Relaxed structures: Mo2CrS2Se4

In Mo2CrS2Se4, one Se atom in 16 (site 2 of 4) was replaced by As or Sb. All runs used one cell of 36 atoms, in which the atoms and the lattice relaxed.

As substituting for Se (site 2 of 4) in Mo2CrS2Se4 (P3m1), 1 in 16, spin-polarized, relaxed in r2SCAN+rVV10 (doubtful):
{"group": "P3m1", "cell": {"a": 6.586, "c": 19.324}, "sites": [["As", "1a", 0, 0, 0.77], ["Cr", "1a", 0, 0, 0.9962], ["Cr", "3d", 0.001, 0.5005, 0.996], ["Mo", "1a", 0, 0, 0.3465], ["Mo", "1c", "2/3", "1/3", 0.685], ["Mo", "3d", 0.1664, 0.3329, 0.6848], ["Mo", "3d", 0.5, 0, 0.3464], ["S", "1c", "2/3", "1/3", 0.0687], ["S", "1c", "2/3", "1/3", 0.9227], ["S", "3d", 0.1655, 0.3309, 0.9223], ["S", "3d", 0.1667, 0.3334, 0.0692], ["Se", "1a", 0, 0, 0.5989], ["Se", "1c", "2/3", "1/3", 0.2604], ["Se", "1c", "2/3", "1/3", 0.4323], ["Se", "3d", 0.0004, 0.5002, 0.7701], ["Se", "3d", 0.1666, 0.3333, 0.2605], ["Se", "3d", 0.1667, 0.3334, 0.4324], ["Se", "3d", 0.5009, 0.0019, 0.5986]]}

As substituting for Se (site 2 of 4) in Mo2CrS2Se4 (P3m1), 1 in 16, spin-polarized, relaxed in rVV10 (doubtful):
{"group": "P3m1", "cell": {"a": 6.584, "c": 19.454}, "sites": [["As", "1a", 0, 0, 0.773], ["Cr", "1a", 0, 0, 0.9985], ["Cr", "3d", 0.0032, 0.5016, 0.998], ["Mo", "1a", 0, 0, 0.3441], ["Mo", "1c", "2/3", "1/3", 0.6846], ["Mo", "3d", 0.1658, 0.3317, 0.6845], ["Mo", "3d", 0.5, 0, 0.3441], ["S", "1c", "2/3", "1/3", 0.0707], ["S", "1c", "2/3", "1/3", 0.9263], ["S", "3d", 0.167, 0.3341, 0.9251], ["S", "3d", 0.168, 0.3359, 0.0717], ["Se", "1a", 0, 0, 0.5964], ["Se", "1c", "2/3", "1/3", 0.2562], ["Se", "1c", "2/3", "1/3", 0.432], ["Se", "3d", 0.0002, 0.5001, 0.7718], ["Se", "3d", 0.1666, 0.3332, 0.2562], ["Se", "3d", 0.1667, 0.3334, 0.432], ["Se", "3d", 0.5007, 0.0014, 0.5964]]}

Sb substituting for Se (site 2 of 4) in Mo2CrS2Se4 (P3m1), 1 in 16, spin-polarized, relaxed in r2SCAN+rVV10 (doubtful):
{"group": "P3m1", "cell": {"a": 6.573, "c": 19.677}, "sites": [["Cr", "1a", 0, 0, 0.9999], ["Cr", "3d", 0.5005, 0.001, 0.0003], ["Mo", "1a", 0, 0, 0.3464], ["Mo", "1c", "2/3", "1/3", 0.6793], ["Mo", "3d", 0, 0.5, 0.3464], ["Mo", "3d", 0.1646, 0.3293, 0.6784], ["S", "1c", "2/3", "1/3", 0.0726], ["S", "1c", "2/3", "1/3", 0.9273], ["S", "3d", 0.1667, 0.3334, 0.0722], ["S", "3d", 0.1673, 0.3346, 0.9278], ["Sb", "1a", 0, 0, 0.7824], ["Se", "1a", 0, 0, 0.594], ["Se", "1c", "2/3", "1/3", 0.2618], ["Se", "1c", "2/3", "1/3", 0.4308], ["Se", "3d", 0.1667, 0.3333, 0.4309], ["Se", "3d", 0.1667, 0.3333, 0.2618], ["Se", "3d", 0.5001, 0.0002, 0.5945], ["Se", "3d", 0.5005, 0.001, 0.7634]]}

Sb substituting for Se (site 2 of 4) in Mo2CrS2Se4 (P3m1), 1 in 16, spin-polarized, relaxed in rVV10 (doubtful):
{"group": "P3m1", "cell": {"a": 6.563, "c": 19.816}, "sites": [["Cr", "1a", 0, 0, 0.0026], ["Cr", "3d", 0.0019, 0.501, 0.0029], ["Mo", "1a", 0, 0, 0.3435], ["Mo", "1c", "2/3", "1/3", 0.6796], ["Mo", "3d", 0.1643, 0.3287, 0.6783], ["Mo", "3d", 0.5, 0, 0.3435], ["S", "1c", "2/3", "1/3", 0.0743], ["S", "1c", "2/3", "1/3", 0.931], ["S", "3d", 0.1676, 0.3351, 0.075], ["S", "3d", 0.1684, 0.3367, 0.9307], ["Sb", "1a", 0, 0, 0.7853], ["Se", "1a", 0, 0, 0.5917], ["Se", "1c", "2/3", "1/3", 0.2569], ["Se", "1c", "2/3", "1/3", 0.4299], ["Se", "3d", 0.0003, 0.5002, 0.5925], ["Se", "3d", 0.1666, 0.3333, 0.257], ["Se", "3d", 0.1667, 0.3334, 0.4299], ["Se", "3d", 0.5007, 0.0014, 0.7656]]}
